Relaxed structures: LiCl

Films of LiCl with (001) faces were cut to different thicknesses. Each has the bulk's composition, and bare surfaces. The in-plane lattice was held at the bulk's, and all atoms relaxed.

The (001) surface of LiCl (Fm-3m), 7.7 Å film, relaxed in PBE (GPAW):
6
Lattice="3.6357 0 0 0 3.6357 0 0 0 18.1446" pbc="T T F"
Cl 0 0 6.449
Li 1.818 1.818 6.614
Li 0 0 9.072
Cl 1.818 1.818 9.072
Li 1.818 1.818 11.531
Cl 0 0 11.695

The (001) surface of LiCl (Fm-3m), 10.3 Å film, relaxed in PBE (GPAW) (doubtful):
8
Lattice="3.6357 0 0 0 3.6357 0 0 0 20.7169" pbc="T T F"
Cl 0 0 6.431
Li 1.818 1.818 6.627
Li 0 0 8.983
Cl 1.818 1.818 9.078
Cl 0 0 11.639
Li 1.818 1.818 11.734
Li 0 0 14.09
Cl 1.818 1.818 14.286

The (001) surface of LiCl (Fm-3m), 12.9 Å film, relaxed in PBE (GPAW):
10
Lattice="3.6357 0 0 0 3.6357 0 0 0 23.2892" pbc="T T F"
Cl 0 0 6.43
Li 1.818 1.818 6.616
Li 0 0 9.003
Cl 1.818 1.818 9.069
Cl 0 0 11.645
Li 1.818 1.818 11.645
Cl 1.818 1.818 14.22
Li 0 0 14.286
Li 1.818 1.818 16.673
Cl 0 0 16.859

The (001) surface of LiCl (Fm-3m), 15.4 Å film, relaxed in PBE (GPAW) (doubtful):
12
Lattice="3.6357 0 0 0 3.6357 0 0 0 25.8614" pbc="T T F"
Cl 0 0 6.423
Li 1.818 1.818 6.612
Li 0 0 8.99
Cl 1.818 1.818 9.065
Cl 0 0 11.634
Li 1.818 1.818 11.663
Li 0 0 14.198
Cl 1.818 1.818 14.227
Cl 0 0 16.797
Li 1.818 1.818 16.871
Li 0 0 19.249
Cl 1.818 1.818 19.438
